Relaxed structures: SiO2

Biaxial strain was applied to SiO2 in the (001) plane. Positive strain is tensile. The atoms and the rest of the lattice relaxed, so that the only stress is the imposed one.

SiO2 (P1), -1% biaxial strain in the (001) plane, relaxed in PBEsol (GPAW):
12
Lattice="-4.9 0.0032 -0.0179 1.5383 -6.8905 -0.0219 1.539 3.4374 6.1289" pbc="T T T"
O -1.218 -2.271 0.026
O 1.285 -6.684 0.292
O -0.577 -4.833 0.527
Si -1.776 -3.731 0.545
Si -0.653 -1.152 1.1
O 0.641 -1.771 1.848
O -2.299 -3.521 2.095
O -1.803 -0.891 2.244
Si -2.883 -2.07 2.624
O 1.731 -2.142 4.234
O -1.468 -0.766 5.714
Si 2.235 -1.878 5.759

SiO2 (P1), -0.5% biaxial strain in the (001) plane, relaxed in PBEsol (GPAW):
12
Lattice="-4.9248 0.0032 -0.0109 1.5462 -6.9253 -0.0095 1.5376 3.4417 6.093" pbc="T T T"
O -1.23 -2.303 0.035
O 1.254 -6.734 0.276
O -0.576 -4.853 0.558
Si -1.786 -3.761 0.566
Si -0.653 -1.169 1.088
O 0.676 -1.757 1.8
O -2.316 -3.534 2.112
O -1.785 -0.915 2.254
Si -2.895 -2.072 2.616
O 1.707 -2.124 4.213
Si 2.225 -1.9 5.741
O -1.481 -0.81 5.711

SiO2 (P1), +0.5% biaxial strain in the (001) plane, relaxed in PBEsol (GPAW):
12
Lattice="-4.9743 0.0033 -0.003 1.5617 -6.995 0.0164 1.543 3.4513 6.0145" pbc="T T T"
O -1.246 -2.36 0.039
O 1.204 -6.831 0.261
O -0.548 -4.876 0.62
Si -1.79 -3.816 0.596
Si -0.667 -1.199 1.064
O 0.701 -1.743 1.744
O -2.356 -3.554 2.123
O -1.788 -0.95 2.24
Si -2.934 -2.078 2.591
O 1.687 -2.101 4.175
Si 2.234 -1.944 5.702
O -1.471 -0.911 5.68

SiO2 (P1), +1% biaxial strain in the (001) plane, relaxed in PBEsol (GPAW):
12
Lattice="-4.999 0.0033 0.0029 1.5695 -7.0298 0.0275 1.5434 3.4576 5.9748" pbc="T T T"
O -1.253 -2.388 0.041
O 1.178 -6.877 0.255
O -0.536 -4.887 0.647
Si -1.793 -3.842 0.609
Si -0.674 -1.214 1.052
O 0.712 -1.737 1.717
O -2.375 -3.563 2.128
O -1.792 -0.967 2.233
Si -2.953 -2.081 2.578
O 1.679 -2.091 4.154
Si 2.236 -1.965 5.681
O -1.47 -0.959 5.666

SiO2 (P1), +1% biaxial strain in the (001) plane, other dimensions held, relaxed in PBEsol (GPAW):
12
Lattice="-4.999 0.0033 -0.007 1.5695 -7.0298 0.0004 1.5554 3.4835 6.0576" pbc="T T T"
O -1.241 -2.371 0.045
O 1.196 -6.862 0.258
O -0.555 -4.891 0.584
Si -1.799 -3.83 0.584
Si -0.669 -1.205 1.072
O 0.698 -1.738 1.771
O -2.375 -3.561 2.109
O -1.804 -0.96 2.237
Si -2.948 -2.086 2.594
O 1.731 -2.11 4.192
Si 2.252 -1.939 5.729
O -1.474 -0.905 5.722
